Crystal record: CaSr3S4 (P4/mmm)

This crystal was built from BaSr3S4 (P4/mmm) by replacing Ba by Ca.

We optimised the atoms and lattice with plane-wave HSE06 in our DFT code, keeping the symmetry. We then ran M11-L (VASP) on the result. For comparison we relaxed it with r2SCAN (our DFT code) and the machine-learned potential SevenNet-l3i5.

Computing times, on virtual CPUs of a shared AMD EPYC server
Method | k-points | One run
HSE06 (our DFT code) | 6×6×2 | 42 s on 2 CPUs
r2SCAN (our DFT code) | 6×6×2 | 27 s on 1 CPU
M11-L (VASP) | 6×6×2 | not given
rSCAN (VASP) | 6×6×2 | not given
DD-r2SCANH (our DFT code) | 4×4×1 | 38 s on 1 CPU
SevenNet-l3i5 | n/a | under 1 s on 1 CPU
One run is the wall time to compute the 8-atom cell from scratch, at fixed geometry with those k-points, plus any analysis of its bands, orbitals and charges, which differs between methods. One run of DD-r2SCANH (our DFT code) leaves out the run for its permittivity.

The formation energy's elemental references include the S8 molecule. M11-L is a meta-GGA of the Minnesota family, with one local exchange at short range and another at long range. M11-L typically makes a semiconductor's gap 0.6 eV too narrow.

The crystal is tetragonal (P4/mmm). Its primitive cell in extended XYZ format, in Å:
8
Lattice="4.2175 0 0 0 4.2175 0 0 0 11.902" pbc="T T T"
S 2.109 2.109 0
S 2.109 2.109 5.951
S 0 0 2.897
S 0 0 9.005
Sr 0 0 5.951
Sr 2.109 2.109 2.93
Sr 2.109 2.109 8.972
Ca 0 0 0

Sr has 6 S at 2.93 to 3.05 Å; Ca has 6 S at 2.90 to 2.98 Å.

Property | Method and value
Band gap (eV) | HSE06 gives 3.44, r2SCAN gives 2.88, M11-L gives 2.82
Formation energy (eV/atom) | HSE06 gives −2.317, r2SCAN gives −2.468, SevenNet-l3i5 gives −2.137
Volume per atom (Å³) | HSE06 gives 26.46, r2SCAN gives 26.54, SevenNet-l3i5 gives 26.81
Bulk modulus (GPa) | SevenNet-l3i5 gives 50
Harmonic-mean hole mass (m_e) | r2SCAN gives 0.56, M11-L gives 0.65
Shear modulus (GPa) | SevenNet-l3i5 gives 28
Debye temperature from elasticity (K) | SevenNet-l3i5 gives 321
Highest TO phonon at Γ (cm⁻¹) | HSE06 gives 281, r2SCAN gives 283, SevenNet-l3i5 gives 267

In HSE06 the gap is direct.

A sample of this composition has been made, with a cell that fits Fm-3m (quoted by Primak et al., 1948).

At 0 K, HSE06 finds no imaginary vibration at the zone centre.